Tetragonal Zr2HfNbSi4Bi4 from first principles

This crystal was modelled from ZrNbSi2As2 (P4mm) by replacing As by Bi, then replacing 50% of the Nb by Hf in an ordered pattern.

How was it computed?
r2SCAN: meta-GGA DFT (VASP), gave the structure
PBEsol: plane-wave DFT (GPAW), relaxed for itself
PET-OMAD-S: machine-learned potential, relaxed for itself

Computing times, on virtual CPUs of a shared Intel Xeon server
Method | k-points | One run
r2SCAN (VASP) | 6×6×6 | not given
r2SCAN (GPAW) | 6×6×6 | 9.8 min on 8 CPUs
PBEsol (GPAW) | 6×6×6 | 3.3 min on 8 CPUs
MS0 (VASP) | 6×6×6 | not given
PET-OMAD-S | n/a | under 1 s on 1 CPU
PBEsol+DMFT (w2dynamics) | 6×6×6 | not given
One run is the wall time to compute the 12-atom cell from scratch, at fixed geometry with those k-points, plus any analysis of its bands, orbitals and charges, which differs between methods. DMFT's k-points and times are for primitive cells, which can have fewer atoms, and one run covers its bands and all the iterations of its loop.

The density of states is a broadened average over interpolated bands, and can be 20% or more from the value at the Fermi level itself. The k-mesh alone can make changes of about 3% in the density of states, so its trend here is hardly resolved.

Where are the atoms?
The crystal is tetragonal (I4mm). Its primitive cell in POSCAR format:
Zr2HfNbSi4Bi4
1.0
-3.8024 3.8024 0
-3.8024 -3.8024 0
3.8024 0 8.6946
Si Bi Zr Hf Nb
4 4 2 1 1
Direct
0.1123 0.1229 0.7352
0.6229 0.6123 0.7352
0.6229 0.1229 0.7352
0.1123 0.6123 0.7352
0.1819 0.1819 0.3637
0.6819 0.6819 0.3637
0.0624 0.5624 0.1247
0.564 0.064 0.1279
0.9869 0.9869 0.9739
0.4869 0.4869 0.9739
0.2529 0.7529 0.5058
0.7552 0.2552 0.5104

What does the calculation predict?
Formation energy (eV/atom): r2SCAN gives −0.346, PBEsol gives −0.426, PET-OMAD-S gives −0.426
Volume per atom (Å³): r2SCAN gives 20.95, PBEsol gives 20.39, PET-OMAD-S gives 20.44
Bulk modulus (GPa): PET-OMAD-S gives 106
Density of states within 0.4 eV of E_F (states/eV per atom): r2SCAN gives 0.37, PBEsol gives 0.39

It has no band gap in r2SCAN. Dynamical mean-field theory (PBEsol+DMFT in w2dynamics; U = 3 eV and J = 0.48 eV on Nb d) describes the paramagnet at 600 K. Such results depend on U and J. The paramagnet is a Fermi liquid. It has a mass enhancement of 1.0 and no large unscreened d moment.

What is known of its stability?
At 0 K, PET-OMAD-S finds no imaginary vibration in a supercell of 48 atoms.